Relaxed structures: WMo2C3

A uniaxial stress strained WMo2C3 along [1-100]. Positive strain is tensile. The atoms and the rest of the lattice relaxed, so that the only stress is the imposed one.

WMo2C3 (P-6m2), relaxed in revTPSS (VASP):
{"group": "P-6m2", "cell": {"a": 2.9, "c": 8.486}, "sites": [["C", "1d", "1/3", "2/3", 0.5], ["C", "2h", "1/3", "2/3", 0.1665], ["Mo", "2g", 0, 0, 0.3335], ["W", "1a", 0, 0, 0]]}

WMo2C3 (P-6m2), -2% uniaxial strain along [1-100], relaxed in r2SCAN (VASP):
{"group": "Amm2", "cell": {"a": 8.506, "b": 2.933, "c": 4.949}, "sites": [["C", "2b", 0.5, 0, 0.3344], ["C", "4c", 0.167, 0, 0.3341], ["Mo", "4c", 0.3338, 0, 0.9991], ["W", "2a", 0, 0, 0.9991]]}

WMo2C3 (P-6m2), -2% uniaxial strain along [1-100], relaxed in PBEsol (GPAW):
{"group": "Amm2", "cell": {"a": 8.461, "b": 2.91, "c": 4.909}, "sites": [["C", "2b", 0.5, 0, 0.3346], ["C", "4c", 0.1673, 0, 0.3343], ["Mo", "4c", 0.3339, 0, 0.999], ["W", "2a", 0, 0, 0.9989]]}

WMo2C3 (P-6m2), -1% uniaxial strain along [1-100], relaxed in r2SCAN (VASP):
{"group": "Amm2", "cell": {"a": 8.495, "b": 2.924, "c": 4.999}, "sites": [["C", "2b", 0.5, 0, 0.3339], ["C", "4c", 0.1669, 0, 0.3337], ["Mo", "4c", 0.3338, 0, 0.9996], ["W", "2a", 0, 0, 0.9996]]}

WMo2C3 (P-6m2), -1% uniaxial strain along [1-100], relaxed in PBEsol (GPAW):
{"group": "Amm2", "cell": {"a": 8.451, "b": 2.901, "c": 4.96}, "sites": [["C", "2b", 0.5, 0, 0.3339], ["C", "4c", 0.1673, 0, 0.3338], ["Mo", "4c", 0.3339, 0, 0.9995], ["W", "2a", 0, 0, 0.9995]]}

WMo2C3 (P-6m2), +1% uniaxial strain along [1-100], relaxed in r2SCAN (VASP):
{"group": "Amm2", "cell": {"a": 8.472, "b": 2.908, "c": 5.1}, "sites": [["C", "2b", 0.5, 0, 0.6671], ["C", "4c", 0.1669, 0, 0.667], ["Mo", "4c", 0.3338, 0, 0.9996], ["W", "2a", 0, 0, 0.9996]]}

WMo2C3 (P-6m2), +1% uniaxial strain along [1-100], relaxed in PBEsol (GPAW):
{"group": "Amm2", "cell": {"a": 8.426, "b": 2.885, "c": 5.06}, "sites": [["C", "2b", 0.5, 0, 0.6672], ["C", "4c", 0.1672, 0, 0.6671], ["Mo", "4c", 0.3339, 0, 0.9995], ["W", "2a", 0, 0, 0.9995]]}

WMo2C3 (P-6m2), +2% uniaxial strain along [1-100], relaxed in r2SCAN (VASP):
{"group": "Amm2", "cell": {"a": 8.461, "b": 2.9, "c": 5.151}, "sites": [["C", "2b", 0.5, 0, 0.6674], ["C", "4c", 0.1668, 0, 0.6673], ["Mo", "4c", 0.3338, 0, 0.9993], ["W", "2a", 0, 0, 0.9993]]}

WMo2C3 (P-6m2), +2% uniaxial strain along [1-100], relaxed in PBEsol (GPAW):
{"group": "Amm2", "cell": {"a": 8.414, "b": 2.877, "c": 5.11}, "sites": [["C", "2b", 0.5, 0, 0.6676], ["C", "4c", 0.1672, 0, 0.6675], ["Mo", "4c", 0.3339, 0, 0.9992], ["W", "2a", 0, 0, 0.9992]]}

WMo2C3 (P-6m2), +2% uniaxial strain along [1-100], relaxed in revTPSS (VASP):
{"group": "Amm2", "cell": {"a": 8.461, "b": 2.885, "c": 5.123}, "sites": [["C", "2b", 0.5, 0, 0.6676], ["C", "4c", 0.1664, 0, 0.6675], ["Mo", "4c", 0.3335, 0, 0.9992], ["W", "2a", 0, 0, 0.9991]]}

WMo2C3 (P-6m2), +2% uniaxial strain along [1-100], other dimensions held, relaxed in r2SCAN (VASP):
{"group": "Amm2", "cell": {"a": 8.483, "b": 2.915, "c": 5.151}, "sites": [["C", "2b", 0.5, 0, 0.6673], ["C", "4c", 0.1668, 0, 0.6671], ["Mo", "4c", 0.3338, 0, 0.9995], ["W", "2a", 0, 0, 0.9995]]}

WMo2C3 (P-6m2), +2% uniaxial strain along [1-100], other dimensions held, relaxed in PBEsol (GPAW):
{"group": "Amm2", "cell": {"a": 8.439, "b": 2.892, "c": 5.11}, "sites": [["C", "2b", 0.5, 0, 0.6674], ["C", "4c", 0.1671, 0, 0.6673], ["Mo", "4c", 0.3339, 0, 0.9994], ["W", "2a", 0, 0, 0.9993]]}
